Crystal record: Ti3Cr2N5 (Immm)

The starting structure is that of TiN (Fm-3m), with 2/5 of the Ti replaced by Cr in one ordered arrangement.

How was it computed?
r2SCAN: meta-GGA DFT (VASP), gave the structure
PBEsol: plane-wave DFT (Quantum ESPRESSO), relaxed for itself
PET-OMat-S: machine-learned potential, relaxed for itself

Computing times, on virtual CPUs of a shared Intel Xeon server
Method | k-points | One run
r2SCAN (VASP) | 10×10×10 | not given
PBEsol (Quantum ESPRESSO) | 10×10×10 | 4.6 min on 16 CPUs
MS-PBEl (VASP) | 10×10×10 | not given
PET-OMat-S | n/a | under 1 s on 1 CPU
PBEsol+DMFT (w2dynamics) | 12×12×12 | not given
One run is the wall time to compute the 10-atom cell from scratch, at fixed geometry with those k-points, plus any analysis of its bands, orbitals and charges, which differs between methods. DMFT's k-points and times are for primitive cells, which can have fewer atoms, and one run covers its bands and all the iterations of its loop.

r2SCAN tends to overstate a metal's moments. The density of states is a broadened average over interpolated bands, and can be 20% or more from the value at the Fermi level itself. The spins were started parallel, and another order may lie lower.

What does the calculation predict?
Property | Method and value
Formation energy (eV/atom) | r2SCAN gives −1.504, PBEsol gives −1.409, PET-OMat-S gives −1.240
Spin moment per atom (μB) | r2SCAN gives 0.45, PBEsol gives 0.41
Volume per atom (Å³) | r2SCAN gives 9.32, PBEsol gives 8.96, PET-OMat-S gives 9.29
Bulk modulus (GPa) | PET-OMat-S gives 236
Density of states at E_F (states/eV per atom) | r2SCAN gives 0.34, PBEsol gives 0.34

It has no band gap in r2SCAN, and the states at the Fermi level are mainly Ti d and Cr d. Dynamical mean-field theory (PBEsol+DMFT in w2dynamics; U = 5.7 eV and J = 0.7 eV on Cr d; U = 4.6 eV and J = 0.57 eV on Ti d; a static U of 6 eV on N p) describes the paramagnet at 600 K. Such results depend on U and J, and some true Mott insulators stay metals. The paramagnet is a bad metal, in which d electrons of Cr scatter too strongly to form quasiparticles, so it has no mass enhancement. It has unscreened d moments of up to 2.1 μB.

What is known of its stability?
At 0 K, PET-OMat-S finds no imaginary vibration in a supercell of 80 atoms.

Where are the atoms?
data_Ti3Cr2N5
_symmetry_space_group_name_H-M 'Immm'
_symmetry_Int_Tables_number 71
_cell_length_a 2.983
_cell_length_b 4.212
_cell_length_c 14.831
_cell_angle_alpha 90
_cell_angle_beta 90
_cell_angle_gamma 90
loop_
_atom_site_label
_atom_site_fract_x
_atom_site_fract_y
_atom_site_fract_z
N1 0 0.5 0.1991
N2 0.5 0 0.0999
N3 0 0.5 0
Ti1 0 0 0
Ti2 0 0 0.1973
Cr1 0 0 0.3982